Relaxed structures: CoSi2

In CoSi2, a fraction x of the Si atoms was replaced by Al. Every composition used one cell of 12 atoms with 8 of these sites, and the atoms and the lattice relaxed.

CoSi2 (Fm-3m), relaxed in GAM (VASP):
{"group": "Fm-3m", "cell": {"a": 5.267}, "sites": [["Co", "4a", 0, 0, 0], ["Si", "8c", 0.25, 0.25, 0.25]]}

CoSi2 (Fm-3m), relaxed in vdW-DF (SIESTA):
{"group": "Fm-3m", "cell": {"a": 5.445}, "sites": [["Co", "4a", 0, 0, 0], ["Si", "8c", 0.25, 0.25, 0.25]]}

Co2AlSi3 (Pn-3m), relaxed in PBEsol (VASP):
{"group": "Pn-3m", "origin": 2, "cell": {"a": 5.38}, "sites": [["Al", "2a", 0.25, 0.25, 0.25], ["Co", "4c", 0, 0, 0.5], ["Si", "6d", 0.25, 0.25, 0.75]]}

Co2AlSi3 (Pn-3m), relaxed in LDA (GPAW):
{"group": "Pn-3m", "origin": 2, "cell": {"a": 5.349}, "sites": [["Al", "2a", 0.25, 0.25, 0.25], ["Co", "4c", 0, 0, 0.5], ["Si", "6d", 0.25, 0.25, 0.75]]}

Co2AlSi3 (Pn-3m), relaxed in GAM (VASP):
{"group": "Pn-3m", "origin": 2, "cell": {"a": 5.344}, "sites": [["Al", "2a", 0.25, 0.25, 0.25], ["Co", "4c", 0, 0, 0.5], ["Si", "6d", 0.25, 0.25, 0.75]]}

Co4Al5Si3 (P-43m), relaxed in PBEsol (VASP):
{"group": "P-43m", "cell": {"a": 5.487}, "sites": [["Al", "1a", 0, 0, 0], ["Al", "1b", 0.5, 0.5, 0.5], ["Al", "3c", 0, 0.5, 0.5], ["Co", "4e", 0.2438, 0.2438, 0.2438], ["Si", "3d", 0, 0, 0.5]]}

Co4Al5Si3 (P-43m), relaxed in LDA (GPAW):
{"group": "P-43m", "cell": {"a": 5.449}, "sites": [["Al", "1a", 0, 0, 0], ["Al", "1b", 0.5, 0.5, 0.5], ["Al", "3c", 0, 0.5, 0.5], ["Co", "4e", 0.2439, 0.2439, 0.2439], ["Si", "3d", 0, 0, 0.5]]}

Co4Al5Si3 (P-43m), relaxed in GAM (VASP):
{"group": "P-43m", "cell": {"a": 5.474}, "sites": [["Al", "1a", 0, 0, 0], ["Al", "1b", 0.5, 0.5, 0.5], ["Al", "3c", 0, 0.5, 0.5], ["Co", "4e", 0.2431, 0.2431, 0.2431], ["Si", "3d", 0, 0, 0.5]]}

Co4Al5Si3 (P-43m), relaxed in HSE06 (VASP):
{"group": "P-43m", "cell": {"a": 5.471}, "sites": [["Al", "1a", 0, 0, 0], ["Al", "1b", 0.5, 0.5, 0.5], ["Al", "3c", 0, 0.5, 0.5], ["Co", "4e", 0.2435, 0.2435, 0.2435], ["Si", "3d", 0, 0, 0.5]]}

Co4Al5Si3 (P-43m), relaxed in vdW-DF (SIESTA):
{"group": "P-43m", "cell": {"a": 5.622}, "sites": [["Al", "1a", 0, 0, 0], ["Al", "1b", 0.5, 0.5, 0.5], ["Al", "3c", 0, 0.5, 0.5], ["Co", "4e", 0.2441, 0.2441, 0.2441], ["Si", "3d", 0, 0, 0.5]]}

Co2Al3Si (Pn-3m), relaxed in PBEsol (VASP):
{"group": "Pn-3m", "origin": 2, "cell": {"a": 5.525}, "sites": [["Al", "6d", 0.25, 0.25, 0.75], ["Co", "4c", 0, 0, 0.5], ["Si", "2a", 0.25, 0.25, 0.25]]}

Co2Al3Si (Pn-3m), relaxed in LDA (GPAW):
{"group": "Pn-3m", "origin": 2, "cell": {"a": 5.484}, "sites": [["Al", "6d", 0.25, 0.25, 0.75], ["Co", "4c", 0, 0, 0.5], ["Si", "2a", 0.25, 0.25, 0.25]]}

Co2Al3Si (Pn-3m), relaxed in GAM (VASP):
{"group": "Pn-3m", "origin": 2, "cell": {"a": 5.52}, "sites": [["Al", "6d", 0.25, 0.25, 0.75], ["Co", "4c", 0, 0, 0.5], ["Si", "2a", 0.25, 0.25, 0.25]]}

CoAl2 (Fm-3m), relaxed in GAM (VASP):
{"group": "Fm-3m", "cell": {"a": 5.625}, "sites": [["Al", "8c", 0.25, 0.25, 0.25], ["Co", "4a", 0, 0, 0]]}
